MnNiS2 (P-4m2)

MnNiS2 was modelled from MnFeS2 (P-4m2) by replacing Fe by Ni.

VASP relaxed the cell in rev-vdW-DF2, with PBE PAW potentials (S, Mn_pv, Ni), a 500 eV cutoff, Gaussian smearing of 0.1 eV. That geometry also served for the hybrid HSE06+D3(BJ) (VASP). A copy was also relaxed with r2SCAN+D3(BJ) (GPAW).

Computing times, on virtual CPUs of a shared Intel Xeon server
Method | k-points | One run
rev-vdW-DF2 (VASP) | 10×10×7 | not given
r2SCAN+D3(BJ) (GPAW) | 10×10×7 | 3.3 min on 8 CPUs
r2SCAN-L (VASP) | 10×10×7 | not given
HSE06+D3(BJ) (VASP) | 10×10×6 | not given
RPA@PBEsol (VASP) | n/a | not given
PBEsol+DMFT (w2dynamics) | 16×16×10 | not given
One run is the wall time to compute the 4-atom cell from scratch, at fixed geometry with those k-points, plus any analysis of its bands, orbitals and charges, which differs between methods. HSE06+D3(BJ) (VASP) takes its exact exchange from every second k-point along each axis. The RPA's time for a cell covers about twenty starts of its program, on the primitive cell and several k-meshes, which count as one run. DMFT's k-points and times are for primitive cells, which can have fewer atoms, and one run covers its bands and all the iterations of its loop.

The properties listed below are for a state with no moment on Mn or Ni. The formation energy's elemental references include antiferromagnetic fcc Mn and the S8 molecule. The Fermi velocity is from interpolated bands, which at times puts it 10 to 20% too low. HSE06+D3(BJ) tends to make a metal's bands too wide and its moments too large, so a GGA is often nearer to measurement. The density of states is a broadened average over interpolated bands, and can be 20% or more from the value at the Fermi level itself.

{"space_group": "P-4m2 (No. 115)", "abc_angstrom": [3.575, 3.575, 5.035], "angles": [90, 90, 90], "sites": [["S", "2g", 0, 0.5, 0.2537], ["Mn", "1a", 0, 0, 0], ["Ni", "1b", 0.5, 0.5, 0]]}

Property | Method and value
Formation energy (eV/atom) | rev-vdW-DF2 gives −0.598, r2SCAN+D3(BJ) gives −0.521
Volume per atom (Å³) | rev-vdW-DF2 gives 16.09, r2SCAN+D3(BJ) gives 16.00
Density of states at E_F (states/eV per atom) | rev-vdW-DF2 gives 0.59, HSE06+D3(BJ) gives 0.26, r2SCAN+D3(BJ) gives 0.48
Mean Fermi velocity (10⁵ m/s) | rev-vdW-DF2 gives 2.9, HSE06+D3(BJ) gives 6.3, r2SCAN+D3(BJ) gives 3.4

It has no band gap in rev-vdW-DF2, and the states at the Fermi level are mainly Mn d and Ni d. It has none in HSE06+D3(BJ) either. LDA in the program GPAW has no result, as it didn't converge within the allowed steps. Dynamical mean-field theory (PBEsol+DMFT in w2dynamics; U = 6 eV and J = 0.76 eV on Mn d; U = 8.5 eV and J = 0.93 eV on Ni d; a static U of 3 eV on S p) describes the paramagnet at 600 K. Such results depend on U and J, and some true Mott insulators stay metals. The paramagnet is a metal whose quasiparticles are damped, so its mass enhancement is rough. It has a mass enhancement of 2.1 and unscreened d moments of up to 1.3 μB.

The RPA's numerical error is about 5 meV per atom in a crystal with a clear gap and 15 in one without (40 in a magnetic metal), or at times three times that, so it doesn't resolve smaller differences. Its formation energies count from magnetic elements whose own energies can be 0.1 to 0.2 eV per atom off. In RPA@PBEsol (VASP), at the rev-vdW-DF2 geometry and so with some strain energy, this crystal's formation energy from the elements is −0.509 eV/atom.